Relaxed structures: RhPd2In4

One point defect at a time was put into RhPd2In4: Rh-on-Pd antisite; In vacancy; Rh-on-In antisite. The perfect cell has 28 atoms. Its lattice was held, and the atoms relaxed.

RhPd2In4 (I4/mmm), relaxed in r2SCAN:
{"group": "I4/mmm", "cell": {"a": 6.374, "c": 6.575}, "sites": [["In", "8f", 0.25, 0.25, 0.25], ["Pd", "4c", 0, 0.5, 0], ["Rh", "2a", 0, 0, 0]]}

RhPd2In4 (I4/mmm), relaxed in PBEsol:
{"group": "I4/mmm", "cell": {"a": 6.333, "c": 6.546}, "sites": [["In", "8f", 0.25, 0.25, 0.25], ["Pd", "4c", 0, 0.5, 0], ["Rh", "2a", 0, 0, 0]]}

A neutral Rh-on-Pd antisite in RhPd2In4 (I4/mmm), 28-atom cell, relaxed in r2SCAN:
{"group": "Fmmm", "cell": {"a": 12.747, "b": 12.747, "c": 13.151}, "sites": [["In", "32p", 0.1234, 0.1248, 0.377], ["In", "32p", 0.1254, 0.1249, 0.1257], ["Pd", "4a", 0, 0, 0], ["Pd", "8e", 0.25, 0.25, 0], ["Pd", "8f", 0.25, 0.25, 0.25], ["Pd", "8i", 0, 0, 0.2498], ["Rh", "4b", 0, 0, 0.5], ["Rh", "8c", 0, 0.25, 0.25], ["Rh", "8g", 0.2487, 0, 0]]}

A neutral Rh-on-Pd antisite in RhPd2In4 (I4/mmm), 28-atom cell, relaxed in PBEsol:
{"group": "Fmmm", "cell": {"a": 12.666, "b": 12.666, "c": 13.092}, "sites": [["In", "32p", 0.1236, 0.1249, 0.3768], ["In", "32p", 0.1253, 0.1249, 0.1256], ["Pd", "4a", 0, 0, 0], ["Pd", "8e", 0.25, 0.25, 0], ["Pd", "8f", 0.25, 0.25, 0.25], ["Pd", "8i", 0, 0, 0.2502], ["Rh", "4b", 0, 0, 0.5], ["Rh", "8c", 0, 0.25, 0.25], ["Rh", "8g", 0.2492, 0, 0]]}

A neutral In vacancy in RhPd2In4 (I4/mmm), 28-atom cell, relaxed in r2SCAN:
{"group": "C2/m", "cell": {"a": 15.943, "b": 9.014, "c": 9.014, "beta": 124.43}, "sites": [["In", "2a", 0, 0, 0], ["In", "2b", 0, 0.5, 0], ["In", "2c", 0, 0, 0.5], ["In", "4e", 0.25, 0.25, 0], ["In", "4f", 0.25, 0.25, 0.5], ["In", "4i", 0.2405, 0.5, 0.74], ["In", "4i", 0.2479, 0, 0.7427], ["In", "8j", 0.0017, 0.265, 0.2594], ["Pd", "8j", 0.1236, 0.2488, 0.1266], ["Pd", "8j", 0.1244, 0.2462, 0.6266], ["Rh", "4i", 0.1267, 0, 0.3694], ["Rh", "4i", 0.1329, 0.5, 0.897]]}

A neutral In vacancy in RhPd2In4 (I4/mmm), 28-atom cell, relaxed in PBEsol:
{"group": "C2/m", "cell": {"a": 15.862, "b": 8.956, "c": 8.956, "beta": 124.38}, "sites": [["In", "2a", 0, 0, 0], ["In", "2b", 0, 0.5, 0], ["In", "2c", 0, 0, 0.5], ["In", "4e", 0.25, 0.25, 0], ["In", "4f", 0.25, 0.25, 0.5], ["In", "4i", 0.2406, 0.5, 0.7398], ["In", "4i", 0.2481, 0, 0.7428], ["In", "8j", 0.002, 0.2652, 0.2596], ["Pd", "8j", 0.1237, 0.2487, 0.1262], ["Pd", "8j", 0.1244, 0.2463, 0.6267], ["Rh", "4i", 0.1263, 0, 0.3693], ["Rh", "4i", 0.1326, 0.5, 0.8963]]}

A neutral Rh-on-In antisite in RhPd2In4 (I4/mmm), 28-atom cell, relaxed in r2SCAN:
{"group": "C2/m", "cell": {"a": 15.943, "b": 9.014, "c": 9.014, "beta": 124.43}, "sites": [["In", "2a", 0, 0, 0], ["In", "2b", 0, 0.5, 0], ["In", "2c", 0, 0, 0.5], ["In", "4e", 0.25, 0.25, 0], ["In", "4f", 0.25, 0.25, 0.5], ["In", "4i", 0.2299, 0.5, 0.7228], ["In", "4i", 0.2492, 0.5, 0.2578], ["In", "8j", 0.0055, 0.2768, 0.2701], ["Pd", "8j", 0.1217, 0.2471, 0.1251], ["Pd", "8j", 0.1275, 0.2402, 0.6298], ["Rh", "2d", 0, 0.5, 0.5], ["Rh", "4i", 0.128, 0, 0.3654], ["Rh", "4i", 0.1324, 0.5, 0.8988]]}

A neutral Rh-on-In antisite in RhPd2In4 (I4/mmm), 28-atom cell, relaxed in PBEsol:
{"group": "C2/m", "cell": {"a": 15.862, "b": 8.956, "c": 8.956, "beta": 124.38}, "sites": [["In", "2a", 0, 0, 0], ["In", "2b", 0, 0.5, 0], ["In", "2c", 0, 0, 0.5], ["In", "4e", 0.25, 0.25, 0], ["In", "4f", 0.25, 0.25, 0.5], ["In", "4i", 0.2308, 0.5, 0.7232], ["In", "4i", 0.2487, 0.5, 0.2577], ["In", "8j", 0.0061, 0.2766, 0.2702], ["Pd", "8j", 0.1219, 0.2469, 0.1245], ["Pd", "8j", 0.1275, 0.2407, 0.6305], ["Rh", "2d", 0, 0.5, 0.5], ["Rh", "4i", 0.1273, 0, 0.3657], ["Rh", "4i", 0.1321, 0.5, 0.8975]]}
